Relaxed structures: Zr3N2

Biaxial strain was applied to Zr3N2 in the (10-10) plane. Positive strain is tensile. The atoms and the rest of the lattice relaxed, so that the only stress is the imposed one.

Zr3N2 (R-3c), -0.5% biaxial strain in the (10-10) plane, relaxed in r2SCAN (VASP):
{"group": "C2/c", "cell": {"a": 9.819, "b": 5.62, "c": 6.153, "beta": 122.14}, "sites": [["N", "8f", 0.0886, 0.2497, 0.0157], ["Zr", "4e", 0, 0.0754, 0.25], ["Zr", "8f", 0.1625, 0.4134, 0.7503]]}

Zr3N2 (R-3c), -0.5% biaxial strain in the (10-10) plane, relaxed in PBEsol (VASP):
{"group": "C2/c", "cell": {"a": 9.734, "b": 5.573, "c": 6.106, "beta": 122.11}, "sites": [["N", "8f", 0.0887, 0.2498, 0.0161], ["Zr", "4e", 0, 0.0753, 0.25], ["Zr", "8f", 0.1625, 0.413, 0.7503]]}

Zr3N2 (R-3c), -1% biaxial strain in the (10-10) plane, relaxed in r2SCAN (VASP):
{"group": "C2/c", "cell": {"a": 9.853, "b": 5.592, "c": 6.137, "beta": 122.36}, "sites": [["N", "8f", 0.0887, 0.2495, 0.016], ["Zr", "4e", 0, 0.0757, 0.25], ["Zr", "8f", 0.1625, 0.414, 0.7506]]}

Zr3N2 (R-3c), -1% biaxial strain in the (10-10) plane, relaxed in PBEsol (VASP):
{"group": "C2/c", "cell": {"a": 9.768, "b": 5.545, "c": 6.091, "beta": 122.33}, "sites": [["N", "8f", 0.0888, 0.2495, 0.0163], ["Zr", "4e", 0, 0.0757, 0.25], ["Zr", "8f", 0.1625, 0.4136, 0.7506]]}

Zr3N2 (R-3c), -1.5% biaxial strain in the (10-10) plane, relaxed in r2SCAN (VASP):
{"group": "C2/c", "cell": {"a": 9.888, "b": 5.563, "c": 6.121, "beta": 122.59}, "sites": [["N", "8f", 0.0888, 0.2492, 0.0162], ["Zr", "4e", 0, 0.076, 0.25], ["Zr", "8f", 0.1625, 0.4146, 0.751]]}

Zr3N2 (R-3c), -1.5% biaxial strain in the (10-10) plane, relaxed in PBEsol (VASP):
{"group": "C2/c", "cell": {"a": 9.803, "b": 5.517, "c": 6.076, "beta": 122.57}, "sites": [["N", "8f", 0.0889, 0.2492, 0.0165], ["Zr", "4e", 0, 0.0761, 0.25], ["Zr", "8f", 0.1625, 0.4141, 0.751]]}

Zr3N2 (R-3c), -1.5% biaxial strain in the (10-10) plane, other dimensions held, relaxed in r2SCAN (VASP):
{"group": "C2/c", "cell": {"a": 9.783, "b": 5.563, "c": 6.102, "beta": 122.3}, "sites": [["N", "8f", 0.0887, 0.2495, 0.0158], ["Zr", "4e", 0, 0.0763, 0.25], ["Zr", "8f", 0.1628, 0.414, 0.7506]]}

Zr3N2 (R-3c), -1.5% biaxial strain in the (10-10) plane, other dimensions held, relaxed in PBEsol (VASP):
{"group": "C2/c", "cell": {"a": 9.701, "b": 5.517, "c": 6.056, "beta": 122.27}, "sites": [["N", "8f", 0.0887, 0.2496, 0.016], ["Zr", "4e", 0, 0.0763, 0.25], ["Zr", "8f", 0.1628, 0.4136, 0.7506]]}
